Computed properties of TiNbCu2 (Fm-3m)

This crystal was modelled from TiNbRu2 (Fm-3m) by replacing Ru by Cu.

How was it computed?
The geometry is from PBE (GPAW, 550 eV cutoff) under symmetry constraints. Single-point runs followed with rSCAN (VASP). Values from the machine-learned potential PET-OMat-S and PBEsol (VASP) follow a separate relaxation.

Computing times, on virtual CPUs of a shared server
Method | k-points | One run
PBE (GPAW) | 10×10×10 | 45 s on 2 CPUs
PBEsol (VASP) | 10×10×10 | not given
rSCAN (VASP) | 10×10×10 | not given
PET-OMat-S | n/a | under 1 s on 1 CPU
One run is the wall time to compute the 4-atom cell from scratch, at fixed geometry with those k-points, plus any analysis of its bands, orbitals and charges, which differs between methods.

A machine-learned potential finds that this structure, once disturbed, distorts and gains at least 44 meV per atom. The density of states is a broadened average over interpolated bands, and can be 20% or more from the value at the Fermi level itself. The Fermi velocity is from interpolated bands, which at times puts it 10 to 20% too low.

Where are the atoms?
The crystal is cubic (Fm-3m). Its primitive cell in POSCAR format:
TiNbCu2
1.0
0 3.1034 3.1034
3.1034 0 3.1034
3.1034 3.1034 0
Ti Nb Cu
1 1 2
Direct
0 0 0
0.5 0.5 0.5
0.25 0.25 0.25
0.75 0.75 0.75

What does the calculation predict?
Property | PBE | PET-OMat-S | rSCAN | PBEsol
Formation energy (eV/atom) | 0.065 | 0.069 | n/a | 0.074
Volume per atom (Å³) | 14.94 | 14.92 | n/a | 14.35
Density of states at E_F (states/eV per atom) | 0.99 | n/a | 0.89 | 0.97
Highest phonon at Γ (cm⁻¹) | n/a | 222 | n/a | n/a
Mean Fermi velocity (10⁵ m/s) | 2.3 | n/a | 2.5 | 2.3

It has no band gap in PBE, and the states at the Fermi level are mainly Ti d, Nb d and Cu d.

What is known of its stability?
At 0 K, PBE in the program VASP finds no imaginary vibration at the zone centre, though PET-OMat-S finds almost no stiffness against one strain. In PBE it is unstable against its elements.